Computed properties of NbMo3N4 (P2/m)

This crystal was modelled from HfMo3N4 (P2/m; itself made from MoN by substitution) by replacing Hf by Nb.

Method
VASP relaxed the cell in r2SCAN, with PBE PAW potentials (N, Nb_sv, Mo_sv), a 520 eV cutoff, Gaussian smearing of 0.1 eV. A copy was also relaxed with PBE (VASP), the machine-learned potential PET-MAD-S 1.6 and SCAN (VASP).

Computing times, on virtual CPUs of a shared server
Method | k-points | One run
r2SCAN (VASP) | 7×12×6 | not given
r2SCAN (GPAW) | 7×12×6 | 7.7 min on 8 CPUs
PBE (VASP) | 7×12×6 | not given
SCAN (VASP) | 7×12×6 | not given
PET-MAD-S 1.6 | n/a | under 1 s on 1 CPU
One run is the wall time to compute the 8-atom cell from scratch, at fixed geometry with those k-points, plus any analysis of its bands, orbitals and charges, which differs between methods.

A machine-learned potential finds that this structure, once disturbed, distorts and gains at least 7 meV per atom. The density of states is a broadened average over interpolated bands, and can be 20% or more from the value at the Fermi level itself.

Structure
The crystal is monoclinic, P2/m (No. 10), with a = 4.962 Å, b = 2.879 Å, c = 5.712 Å, β = 90.1°. Its sites are N 2n (0.165, 1/2, 0.752), 2m (0.334, 0, 0.247); Mo 1a (0, 0, 0), 1c (0, 0, 1/2), 1e (1/2, 1/2, 0); Nb 1h (1/2, 1/2, 1/2).

Stability
At 0 K, PET-MAD-S 1.6 finds it unstable, with imaginary vibration at the zone centre (down to 217i cm⁻¹).

Properties
Method | Formation energy (eV/atom) | Volume per atom (Å³) | Bulk modulus (GPa) | Density of states at E_F (states/eV per atom)
r2SCAN | −0.695 | 10.20 | n/a | 0.47
PBE | −0.580 | 10.27 | n/a | 0.49
PET-MAD-S 1.6 | −0.686 | 10.21 | 288 | n/a
SCAN | −0.620 | 10.20 | n/a | 0.47

It has no band gap in r2SCAN, and the states at the Fermi level are mainly Mo d. Local-orbital WC in the program SIESTA disagrees on the formation energy, giving −0.970 eV/atom.